Crystal record: Pb6S5Te (C2/m)

The starting structure is a calculated one from the Alexandria database (agm003676776).

The geometry is from HSE06 (our DFT code, 420 eV cutoff) under symmetry constraints. Single-point runs followed with r2SCAN+SOC (our DFT code). Values from r2SCAN (our DFT code) and the machine-learned potential MACE-MPA-0 follow a separate relaxation.

Computing times, on virtual CPUs of a shared AMD EPYC server
Method | k-points | One run
HSE06 (our DFT code) | 4×4×4 | 63 s on 4 CPUs
r2SCAN (our DFT code) | 4×4×4 | 76 s on 1 CPU
OFR2 (VASP) | 4×4×4 | not given
r2SCAN+SOC (our DFT code) | 4×4×4 | 2 min on 6 CPUs
sX-LDA (VASP) | 3×3×2 | not given
MACE-MPA-0 | n/a | under 1 s on 1 CPU
One run is the wall time to compute the 12-atom cell from scratch, at fixed geometry with those k-points, plus any analysis of its bands, orbitals and charges, which differs between methods.

The formation energy's elemental references include the S8 molecule.

data_Pb6S5Te
_symmetry_space_group_name_H-M 'C2/m'
_symmetry_Int_Tables_number 12
_cell_length_a 7.415
_cell_length_b 12.916
_cell_length_c 7.431
_cell_angle_alpha 90
_cell_angle_beta 109.73
_cell_angle_gamma 90
loop_
_atom_site_label
_atom_site_fract_x
_atom_site_fract_y
_atom_site_fract_z
S1 0 0.5 0.5
S2 0 0.3285 0
S3 0 0.1588 0.5
Te1 0 0 0
Pb1 0.2582 0 0.7334
Pb2 0.2614 0.1751 0.2536

Method | Band gap (eV) | Formation energy (eV/atom) | Volume per atom (Å³) | Highest TO phonon at Γ (cm⁻¹)
HSE06 | 0.87 | −0.529 | 27.91 | n/a
r2SCAN | 0.71 | −0.637 | 28.01 | n/a
r2SCAN+SOC | 0.18 | n/a | n/a | n/a
MACE-MPA-0 | n/a | −0.501 | 28.64 | 195

In HSE06 the gap is nearly direct.

The polar vibrations of monochalcogenides of Ge, Sn or Pb are sensitive to the pseudopotential, the basis and, with a narrow gap or none, the k-mesh. Under one functional, two programs can differ on them by tens of cm⁻¹, and even on whether the cell is stable, so a difference between methods needn't come from the functional. At 0 K, PBEsol in our DFT code finds no imaginary vibration at the zone centre, though MACE-MPA-0 finds it unstable, with imaginary vibration at the zone centre (down to 45i cm⁻¹).